Relaxed structures: GeBi3SbTe7

Biaxial strain was applied to GeBi3SbTe7 in the (0001) plane. Positive strain is tensile. The atoms and the rest of the lattice relaxed, so that the only stress is the imposed one.

GeBi3SbTe7 (P3m1), relaxed in rev-vdW-DF2 (Quantum ESPRESSO):
{"group": "P3m1", "cell": {"a": 4.367, "c": 23.849}, "sites": [["Bi", "1b", "1/3", "2/3", 0.5881], ["Bi", "1c", "2/3", "1/3", 0.1538], ["Bi", "1c", "2/3", "1/3", 0.4153], ["Ge", "1a", 0, 0, 0.9967], ["Sb", "1b", "1/3", "2/3", 0.8447], ["Te", "1a", 0, 0, 0.2278], ["Te", "1a", 0, 0, 0.5019], ["Te", "1a", 0, 0, 0.7739], ["Te", "1b", "1/3", "2/3", 0.0665], ["Te", "1b", "1/3", "2/3", 0.3414], ["Te", "1c", "2/3", "1/3", 0.6622], ["Te", "1c", "2/3", "1/3", 0.9277]]}

GeBi3SbTe7 (P3m1), -3% biaxial strain in the (0001) plane, relaxed in rev-vdW-DF2 (Quantum ESPRESSO):
{"group": "P3m1", "cell": {"a": 4.236, "c": 24.654}, "sites": [["Bi", "1b", "1/3", "2/3", 0.5876], ["Bi", "1c", "2/3", "1/3", 0.1528], ["Bi", "1c", "2/3", "1/3", 0.4157], ["Ge", "1a", 0, 0, 0.9968], ["Sb", "1b", "1/3", "2/3", 0.8459], ["Te", "1a", 0, 0, 0.2267], ["Te", "1a", 0, 0, 0.5018], ["Te", "1a", 0, 0, 0.7752], ["Te", "1b", "1/3", "2/3", 0.0658], ["Te", "1b", "1/3", "2/3", 0.3418], ["Te", "1c", "2/3", "1/3", 0.6617], ["Te", "1c", "2/3", "1/3", 0.9283]]}

GeBi3SbTe7 (P3m1), -1.5% biaxial strain in the (0001) plane, relaxed in rev-vdW-DF2 (Quantum ESPRESSO):
{"group": "P3m1", "cell": {"a": 4.302, "c": 24.255}, "sites": [["Bi", "1b", "1/3", "2/3", 0.5879], ["Bi", "1c", "2/3", "1/3", 0.1532], ["Bi", "1c", "2/3", "1/3", 0.4154], ["Ge", "1a", 0, 0, 0.9968], ["Sb", "1b", "1/3", "2/3", 0.8453], ["Te", "1a", 0, 0, 0.2272], ["Te", "1a", 0, 0, 0.5018], ["Te", "1a", 0, 0, 0.7746], ["Te", "1b", "1/3", "2/3", 0.0662], ["Te", "1b", "1/3", "2/3", 0.3415], ["Te", "1c", "2/3", "1/3", 0.662], ["Te", "1c", "2/3", "1/3", 0.928]]}

GeBi3SbTe7 (P3m1), +1.5% biaxial strain in the (0001) plane, relaxed in rev-vdW-DF2 (Quantum ESPRESSO):
{"group": "P3m1", "cell": {"a": 4.433, "c": 23.464}, "sites": [["Bi", "1b", "1/3", "2/3", 0.5884], ["Bi", "1c", "2/3", "1/3", 0.1543], ["Bi", "1c", "2/3", "1/3", 0.4149], ["Ge", "1a", 0, 0, 0.9967], ["Sb", "1b", "1/3", "2/3", 0.8442], ["Te", "1a", 0, 0, 0.2282], ["Te", "1a", 0, 0, 0.5019], ["Te", "1a", 0, 0, 0.7735], ["Te", "1b", "1/3", "2/3", 0.0669], ["Te", "1b", "1/3", "2/3", 0.3411], ["Te", "1c", "2/3", "1/3", 0.6624], ["Te", "1c", "2/3", "1/3", 0.9275]]}

GeBi3SbTe7 (P3m1), +3% biaxial strain in the (0001) plane, relaxed in rev-vdW-DF2 (Quantum ESPRESSO):
{"group": "P3m1", "cell": {"a": 4.499, "c": 23.082}, "sites": [["Bi", "1b", "1/3", "2/3", 0.5886], ["Bi", "1c", "2/3", "1/3", 0.1548], ["Bi", "1c", "2/3", "1/3", 0.4148], ["Ge", "1a", 0, 0, 0.9966], ["Sb", "1b", "1/3", "2/3", 0.8436], ["Te", "1a", 0, 0, 0.2286], ["Te", "1a", 0, 0, 0.5019], ["Te", "1a", 0, 0, 0.773], ["Te", "1b", "1/3", "2/3", 0.0672], ["Te", "1b", "1/3", "2/3", 0.3411], ["Te", "1c", "2/3", "1/3", 0.6625], ["Te", "1c", "2/3", "1/3", 0.9273]]}

GeBi3SbTe7 (P3m1), +3% biaxial strain in the (0001) plane, other dimensions held, relaxed in rev-vdW-DF2 (Quantum ESPRESSO):
{"group": "P3m1", "cell": {"a": 4.499, "c": 23.85}, "sites": [["Bi", "1b", "1/3", "2/3", 0.5873], ["Bi", "1c", "2/3", "1/3", 0.1523], ["Bi", "1c", "2/3", "1/3", 0.4165], ["Ge", "1a", 0, 0, 0.9967], ["Sb", "1b", "1/3", "2/3", 0.8458], ["Te", "1a", 0, 0, 0.2241], ["Te", "1a", 0, 0, 0.5021], ["Te", "1a", 0, 0, 0.7769], ["Te", "1b", "1/3", "2/3", 0.066], ["Te", "1b", "1/3", "2/3", 0.3447], ["Te", "1c", "2/3", "1/3", 0.6593], ["Te", "1c", "2/3", "1/3", 0.9282]]}
